Relaxed structures: Cs2ThBrI5

In Cs2ThBrI5, one Cs atom in 8 was replaced by Rb or Ra. All runs used one cell of 36 atoms, in which the atoms and the lattice relaxed.

Cs2ThBrI5 (I4mm), relaxed in r2SCAN (VASP):
{"group": "I4mm", "cell": {"a": 8.604, "c": 11.841}, "sites": [["Br", "2a", 0, 0, 0.0096], ["Cs", "4b", 0, 0.5, 0.0002], ["I", "2a", 0, 0, 0.5062], ["I", "8c", 0.2471, 0.2471, 0.7518], ["Th", "2a", 0, 0, 0.2474]]}

Cs2ThBrI5 (I4mm), relaxed in PBEsol (VASP):
{"group": "I4mm", "cell": {"a": 8.408, "c": 11.594}, "sites": [["Br", "2a", 0, 0, 0.0062], ["Cs", "4b", 0, 0.5, 0.0002], ["I", "2a", 0, 0, 0.5088], ["I", "8c", 0.2439, 0.2439, 0.7521], ["Th", "2a", 0, 0, 0.247]]}

Cs2ThBrI5 (I4mm), relaxed in HSE06 (VASP):
{"group": "I4mm", "cell": {"a": 8.676, "c": 11.981}, "sites": [["Br", "2a", 0, 0, 0.0138], ["Cs", "4b", 0, 0.5, 0.0001], ["I", "2a", 0, 0, 0.5029], ["I", "8c", 0.2498, 0.2498, 0.7516], ["Th", "2a", 0, 0, 0.2476]]}

Rb substituting for Cs in Cs2ThBrI5 (I4mm), 1 in 8, relaxed in r2SCAN (VASP):
{"group": "Fmm2", "cell": {"a": 17.187, "b": 17.206, "c": 23.622}, "sites": [["Br", "8c", 0, 0.2495, 0.7542], ["Br", "8d", 0.2494, 0, 0.0048], ["Cs", "4a", 0, 0, 0.0001], ["Cs", "4a", 0, 0, 0.5001], ["Cs", "4a", 0, 0, 0.7501], ["Cs", "8b", 0.25, 0.25, 0.0002], ["Cs", "8b", 0.25, 0.25, 0.2501], ["I", "8c", 0, 0.2496, 0.5029], ["I", "8d", 0.2495, 0, 0.2536], ["I", "16e", 0.1224, 0.1261, 0.1268], ["I", "16e", 0.124, 0.1265, 0.6261], ["I", "16e", 0.126, 0.1228, 0.3751], ["I", "16e", 0.1267, 0.1238, 0.8758], ["Rb", "4a", 0, 0, 0.25], ["Th", "8c", 0, 0.2497, 0.3732], ["Th", "8d", 0.2492, 0, 0.124]]}

Rb substituting for Cs in Cs2ThBrI5 (I4mm), 1 in 8, relaxed in PBEsol (VASP):
{"group": "Fmm2", "cell": {"a": 16.797, "b": 16.812, "c": 23.139}, "sites": [["Br", "8c", 0, 0.2498, 0.7525], ["Br", "8d", 0.2496, 0, 0.003], ["Cs", "4a", 0, 0, 0.0001], ["Cs", "4a", 0, 0, 0.5001], ["Cs", "4a", 0, 0, 0.7501], ["Cs", "8b", 0.25, 0.25, 0.0001], ["Cs", "8b", 0.25, 0.25, 0.2501], ["I", "8c", 0, 0.2498, 0.5044], ["I", "8d", 0.2496, 0, 0.2548], ["I", "16e", 0.121, 0.1278, 0.1268], ["I", "16e", 0.1222, 0.1281, 0.6262], ["I", "16e", 0.1277, 0.1213, 0.3755], ["I", "16e", 0.1282, 0.1221, 0.876], ["Rb", "4a", 0, 0, 0.2499], ["Th", "8c", 0, 0.2497, 0.3731], ["Th", "8d", 0.2494, 0, 0.1238]]}

Rb substituting for Cs in Cs2ThBrI5 (I4mm), 1 in 8, relaxed in HSE06 (VASP):
{"group": "Fmm2", "cell": {"a": 17.312, "b": 17.339, "c": 23.917}, "sites": [["Br", "8c", 0, 0.2496, 0.7562], ["Br", "8d", 0.2492, 0, 0.0068], ["Cs", "4a", 0, 0, 0], ["Cs", "4a", 0, 0, 0.5], ["Cs", "4a", 0, 0, 0.7501], ["Cs", "8b", 0.25, 0.25, 0.0001], ["Cs", "8b", 0.25, 0.25, 0.25], ["I", "8c", 0, 0.2495, 0.5013], ["I", "8d", 0.2494, 0, 0.252], ["I", "16e", 0.1236, 0.1249, 0.1267], ["I", "16e", 0.1247, 0.1241, 0.3749], ["I", "16e", 0.1253, 0.1252, 0.6259], ["I", "16e", 0.1253, 0.1252, 0.8758], ["Rb", "4a", 0, 0, 0.2499], ["Th", "8c", 0, 0.2496, 0.3735], ["Th", "8d", 0.2492, 0, 0.1242]]}

Ra substituting for Cs in Cs2ThBrI5 (I4mm), 1 in 8, relaxed in r2SCAN (VASP):
{"group": "Fmm2", "cell": {"a": 17.223, "b": 17.34, "c": 23.379}, "sites": [["Br", "8c", 0, 0.2271, 0.4921], ["Br", "8d", 0.2248, 0, 0.7494], ["Cs", "4a", 0, 0, 0.0001], ["Cs", "4a", 0, 0, 0.499], ["Cs", "4a", 0, 0, 0.7533], ["Cs", "8b", 0.25, 0.25, 0.0007], ["Cs", "8b", 0.25, 0.25, 0.2493], ["I", "8c", 0, 0.2312, 0.7432], ["I", "8d", 0.242, 0, 0.9989], ["I", "16e", 0.1192, 0.1199, 0.1415], ["I", "16e", 0.1229, 0.1159, 0.355], ["I", "16e", 0.1261, 0.1294, 0.6186], ["I", "16e", 0.1274, 0.1302, 0.881], ["Ra", "4a", 0, 0, 0.2491], ["Th", "8c", 0, 0.2458, 0.3723], ["Th", "8d", 0.2469, 0, 0.6303]]}

Ra substituting for Cs in Cs2ThBrI5 (I4mm), 1 in 8, relaxed in PBEsol (VASP):
{"group": "Fmm2", "cell": {"a": 16.823, "b": 16.943, "c": 22.93}, "sites": [["Br", "8c", 0, 0.2263, 0.4932], ["Br", "8d", 0.2246, 0, 0.751], ["Cs", "4a", 0, 0, 0.4996], ["Cs", "4a", 0, 0, 0.7529], ["Cs", "4a", 0, 0, 0.9997], ["Cs", "8b", 0.25, 0.25, 0.0012], ["Cs", "8b", 0.25, 0.25, 0.2494], ["I", "8c", 0, 0.2316, 0.7418], ["I", "8d", 0.2419, 0, 0.998], ["I", "16e", 0.1178, 0.1213, 0.1417], ["I", "16e", 0.1243, 0.131, 0.6187], ["I", "16e", 0.1245, 0.1146, 0.3544], ["I", "16e", 0.1289, 0.1283, 0.8808], ["Ra", "4a", 0, 0, 0.2491], ["Th", "8c", 0, 0.2456, 0.3722], ["Th", "8d", 0.2468, 0, 0.6306]]}
